Crystal record: NiPtBr6 (R-3)

NiPtBr6 was built from NiPtF6 (R-3) by replacing F by Br.

Method
r2SCAN: meta-GGA DFT (our DFT code), gave the structure
HSE06: hybrid DFT (our DFT code), relaxed for itself
PBEsol: plane-wave DFT (our DFT code), relaxed for itself

Computing times, on virtual CPUs of a shared AMD EPYC server
Method | k-points | One run
r2SCAN (our DFT code) | 5×5×5 | 60 s on 1 CPU
PBEsol (our DFT code) | 5×5×5 | 38 s on 1 CPU
LAK (VASP) | 5×5×5 | not given
TASK (VASP) | 5×5×5 | not given
r2SCANh (our DFT code) | 3×3×3 | 55 s on 2 CPUs
HSE06 (our DFT code) | 5×5×5 | 55 s on 6 CPUs
PBEsol+DMFT (w2dynamics) | 8×8×8 | not given
One run is the wall time to compute the 8-atom cell from scratch, at fixed geometry with those k-points, plus any analysis of its bands, orbitals and charges, which differs between methods. Semilocal runs correct the energies, forces and stresses of r2SCANh (our DFT code) for a coarse k-mesh, and a single run's time leaves them out. DMFT's k-points and times are for primitive cells, which can have fewer atoms, and one run covers its bands and all the iterations of its loop.

Spin-orbit coupling is left out of the properties listed below, though the crystal holds Pt. The formation energy's elemental references include the Br2 molecule. Bulk NiPtBr6 was computed with parallel spins. At its relaxed geometry under PBEsol, the lower of two antiparallel starts ends about 20 meV per magnetic atom lower, so the moment, gap and stability given are not the ground state's. That test may not hold for r2SCAN, which finds much larger moments.

Structure
The crystal is trigonal (R-3). Its primitive cell in POSCAR format:
NiPtBr6
1.0
-3.1672 5.7328 1.8286
3.1672 5.7328 1.8286
0 5.7328 -3.6572
Br Ni Pt
6 1 1
Direct
0.0943 0.4114 0.7437
0.9057 0.5886 0.2563
0.4114 0.7437 0.0943
0.5886 0.2563 0.9057
0.7437 0.0943 0.4114
0.2563 0.9057 0.5886
0 0 0
0.5 0.5 0.5

Stability
At 0 K, r2SCAN finds no imaginary vibration at the zone centre.

Properties
Property | Method and value
Band gap (eV) | r2SCAN gives 0.63, HSE06 gives 1.70, PBEsol gives 0.05
Formation energy (eV/atom) | r2SCAN gives −0.515, HSE06 gives −0.509, PBEsol gives −0.392
Spin moment per atom (μB) | r2SCAN gives 0.25, HSE06 gives 0.25, PBEsol gives 0.25
Volume per atom (Å³) | r2SCAN gives 24.90, HSE06 gives 25.18, PBEsol gives 23.61

In r2SCAN the conduction edge is mainly Ni d, Br p and Pt d. Local-orbital BLYP in the program SIESTA disagrees on the volume per atom, giving 27.54 Å³. Dynamical mean-field theory (PBEsol+DMFT in w2dynamics; U = 8.9 eV and J = 0.93 eV on Ni d; a static U of 3 eV on Br p) describes the paramagnet at 600 K. Such results depend on U and J, and a gap is typically 0.6 eV off. The paramagnet is an insulator, whose states are 13% Ni d just below the gap and 6% just above. It has a gap of about 1.4 eV and unscreened d moments of up to 1.8 μB.